Mg2NiPd3Al2 (I4mm)

This crystal was derived from MgNi2Al (P4/mmm) by replacing 75% of the Ni by Pd in an ordered pattern.

Structure relaxed by r2SCAN in our DFT code. Relaxed separately: the hybrid HSE06 (our DFT code), PBEsol (our DFT code) and the machine-learned potential PET-OMat-S.

Computing times, on virtual CPUs of a shared AMD EPYC server
Method | k-points | One run
r2SCAN (our DFT code) | 9×9×9 | 96 s on 1 CPU
PBEsol (our DFT code) | 9×9×9 | 48 s on 1 CPU
LAK (VASP) | 9×9×9 | not given
HSE06 (our DFT code) | 7×7×7 | 68 s on 6 CPUs
PET-OMat-S | n/a | under 1 s on 1 CPU
One run is the wall time to compute the 8-atom cell from scratch, at fixed geometry with those k-points, plus any analysis of its bands, orbitals and charges, which differs between methods.

The properties listed below are for a state with no moment on Ni. HSE06 tends to make a metal's bands too wide and its moments too large, so a GGA is often nearer to measurement. The density of states is a broadened average over interpolated bands, and can be 20% or more from the value at the Fermi level itself.

Property | r2SCAN | HSE06 | PBEsol | PET-OMat-S
Formation energy (eV/atom) | −0.723 | −0.845 | −0.720 | −0.723
Volume per atom (Å³) | 14.49 | 14.56 | 14.37 | 14.87
Bulk modulus (GPa) | n/a | n/a | 124 | 110
Density of states within 0.4 eV of E_F (states/eV per atom) | 0.39 | 0.33 | 0.40 | n/a
Shear modulus (GPa) | n/a | n/a | 42 | 36
Debye temperature from elasticity (K) | n/a | n/a | 340 | 316

It has no band gap in r2SCAN, and the states at the Fermi level are mainly Al p, Pd d and Ni d. It has none in HSE06 either. The force field EAM has no result, as it relaxes the crystal to another structure.

At 0 K, r2SCAN finds no imaginary vibration at the zone centre. Its r2SCAN energy of mixing from MgNi2Al and MgPd2Al in the P4/mmm structure is +13 meV/atom.

The crystal is tetragonal, I4mm (No. 107), with a = 4.239 Å, c = 12.899 Å. Its sites are Mg 4b (0, 1/2, 0.4970); Al 4b (0, 1/2, 0.2545); Pd 2a (0, 0, 0.1355), 2a (0, 0, 0.6371), 2a (0, 0, 0.3665); Ni 2a (0, 0, 0.8578).